Relaxed structures: Co2CuAl4

Films of Co2CuAl4 were cut with (110) or (101) faces. Each has the bulk's composition, and bare surfaces. Indices refer to the conventional cell of the ordered crystal (I4/mmm). The in-plane lattice was held at the bulk's, and all atoms relaxed.

The (110) surface of Co2CuAl4 (I4/mmm), 9.8 Å film, spin-polarized, relaxed in r2SCAN:
35
Lattice="3.9085 0 0 -1.9543 12.1372 0 0 0 20.8088" pbc="T T F"
Al 0 2.968 6.414
Al 1.954 4.995 6.377
Al 0 7.142 6.377
Al 1.954 9.169 6.414
Cu 0 0 6.468
Co 1.954 1.463 6.6
Co 0 10.674 6.6
Co 0 1.5 8.417
Al 0 5.04 8.38
Al 1.954 7.097 8.38
Co 1.954 10.637 8.417
Cu 1.954 0 8.511
Al 1.954 3.026 8.474
Al 0 9.111 8.474
Cu 0 0 10.404
Co 1.954 1.502 10.404
Al 0 2.969 10.404
Al 1.954 5.073 10.404
Al 0 7.065 10.404
Al 1.954 9.168 10.404
Co 0 10.635 10.404
Cu 1.954 0 12.298
Al 1.954 3.026 12.334
Al 0 9.111 12.334
Co 0 1.5 12.391
Al 0 5.04 12.428
Al 1.954 7.097 12.428
Co 1.954 10.637 12.391
Co 1.954 1.463 14.208
Co 0 10.674 14.208
Cu 0 0 14.341
Al 0 2.968 14.395
Al 1.954 4.995 14.432
Al 0 7.142 14.432
Al 1.954 9.169 14.395

The (110) surface of Co2CuAl4 (I4/mmm), 9.8 Å film, spin-polarized, relaxed in PBEsol:
35
Lattice="3.9121 0 0 -1.956 12.1701 0 0 0 20.8088" pbc="T T F"
Al 0 2.831 6.408
Al 1.956 4.972 6.364
Al 0 7.198 6.364
Al 1.956 9.339 6.408
Cu 0 0 6.514
Co 1.956 1.42 6.696
Co 0 10.75 6.696
Co 0 1.476 8.436
Al 0 5.048 8.358
Al 1.956 7.122 8.358
Co 1.956 10.694 8.436
Al 1.956 2.971 8.46
Al 0 9.199 8.46
Cu 1.956 0 8.58
Cu 0 0 10.404
Co 1.956 1.547 10.404
Al 0 2.925 10.404
Al 1.956 5.075 10.404
Al 0 7.095 10.404
Al 1.956 9.245 10.404
Co 0 10.623 10.404
Cu 1.956 0 12.229
Al 1.956 2.971 12.349
Al 0 9.199 12.349
Co 0 1.476 12.373
Co 1.956 10.694 12.373
Al 0 5.048 12.451
Al 1.956 7.122 12.451
Co 1.956 1.42 14.113
Co 0 10.75 14.113
Cu 0 0 14.295
Al 0 2.831 14.401
Al 1.956 4.972 14.445
Al 0 7.198 14.445
Al 1.956 9.339 14.401

The (101) surface of Co2CuAl4 (I4/mmm), 11.0 Å film, spin-polarized, relaxed in r2SCAN:
28
Lattice="2.7637 0 0 -1.3819 12.2156 0 0 0 23.6445" pbc="T T F"
Co 0 1.353 6.742
Al 0 5.013 6.897
Al 0 9.126 7.457
Cu 0 11.692 7.472
Al 1.382 2.871 7.993
Al 1.382 6.947 8.446
Co 0 0.962 8.997
Co 1.382 10.385 8.989
Al 0 4.677 9.658
Al 0 8.834 10.223
Cu 0 11.732 10.444
Al 1.382 2.337 10.64
Al 1.382 6.617 11.226
Co 1.382 10.137 11.72
Co 0 0.85 11.925
Al 0 4.37 12.418
Al 0 8.65 13.005
Cu 0 11.471 13.2
Al 1.382 2.153 13.422
Al 1.382 6.31 13.986
Co 1.382 10.025 14.648
Co 0 0.603 14.656
Al 0 4.04 15.199
Al 0 8.116 15.651
Al 1.382 1.861 16.187
Cu 0 11.511 16.172
Al 1.382 5.974 16.748
Co 1.382 9.635 16.902

The (101) surface of Co2CuAl4 (I4/mmm), 11.0 Å film, spin-polarized, relaxed in PBEsol:
28
Lattice="2.7662 0 0 -1.3831 12.2484 0 0 0 23.6445" pbc="T T F"
Al 0 4.539 6.685
Co 0 1.819 6.796
Al 0 9.291 7.388
Cu 0 12.078 7.445
Al 1.383 6.829 8.098
Al 1.383 2.904 8.324
Co 1.383 10.572 8.826
Co 0 1.067 9.077
Al 0 4.79 9.753
Al 0 9.033 10.091
Cu 0 11.822 10.383
Al 1.383 2.239 10.812
Al 1.383 6.78 11.111
Co 1.383 10.277 11.625
Co 0 0.74 12.019
Al 0 4.236 12.533
Al 0 8.778 12.833
Cu 0 11.443 13.262
Al 1.383 1.984 13.554
Al 1.383 6.227 13.892
Co 1.383 9.949 14.568
Co 0 0.444 14.818
Al 0 8.113 15.32
Al 0 4.188 15.547
Cu 0 11.187 16.2
Al 1.383 1.726 16.256
Co 1.383 9.198 16.848
Al 1.383 6.477 16.959
